Relaxed structures: AgAlSSe

In AgAlSSe, every Ag atom was replaced by Cu or Au. Each began in the structure of AgAlSSe, and the atoms and the lattice relaxed within its symmetry.

AgAlSSe (Cc), relaxed in r2SCAN (VASP):
{"group": "Cc", "cell": {"a": 8.28, "b": 8.295, "c": 6.674, "beta": 127.33}, "sites": [["Ag", "4a", 0.2711, 0.3582, 0.5068], ["Al", "4a", 0.2552, 0.1201, 0.0058], ["S", "4a", 0.1539, 0.0985, 0.2523], ["Se", "4a", 0.1168, 0.3602, 0.7601]]}

AuAlSSe (Cc), relaxed in PBEsol (GPAW):
{"group": "Cc", "cell": {"a": 8.693, "b": 8.881, "c": 6.273, "beta": 133.38}, "sites": [["Al", "4a", 0.4601, 0.1215, 0.0005], ["Au", "4a", 0.0646, 0.0057, 0.9938], ["S", "4a", 0.2956, 0.3283, 0.699], ["Se", "4a", 0.4077, 0.1377, 0.3318]]}

AuAlSSe (Cc), relaxed in PBE (CP2K):
{"group": "Cc", "cell": {"a": 8.763, "b": 9.298, "c": 6.388, "beta": 132.77}, "sites": [["Al", "4a", 0.2888, 0.1272, 0.9996], ["Au", "4a", 0.1799, 0.2461, 0.4935], ["S", "4a", 0.1614, 0.0737, 0.2095], ["Se", "4a", 0.167, 0.3743, 0.8225]]}

AuAlSSe (Cc), held on the lattice of AgAlSSe, relaxed in r2SCAN (VASP):
{"group": "Cc", "cell": {"a": 8.28, "b": 8.295, "c": 6.673, "beta": 127.32}, "sites": [["Al", "4a", 0.2916, 0.1266, 0.0123], ["Au", "4a", 0.1863, 0.2697, 0.4869], ["S", "4a", 0.1617, 0.0752, 0.2231], ["Se", "4a", 0.1574, 0.3843, 0.8028]]}

AuAlSSe (Cc), held on the lattice of AgAlSSe, relaxed in PBEsol (GPAW):
{"group": "Cc", "cell": {"a": 8.152, "b": 8.17, "c": 6.689, "beta": 126.7}, "sites": [["Al", "4a", 0.2927, 0.1264, 0.0115], ["Au", "4a", 0.1896, 0.275, 0.4887], ["S", "4a", 0.153, 0.0755, 0.2177], ["Se", "4a", 0.1617, 0.3915, 0.8071]]}

AuAlSSe (Cc), held on the lattice of AgAlSSe, relaxed in PBE (CP2K):
{"group": "Cc", "cell": {"a": 8.339, "b": 8.356, "c": 6.75, "beta": 127.12}, "sites": [["Al", "4a", 0.2925, 0.126, 0.0128], ["Au", "4a", 0.1871, 0.2698, 0.4872], ["S", "4a", 0.1589, 0.0743, 0.221], ["Se", "4a", 0.1586, 0.3858, 0.804]]}
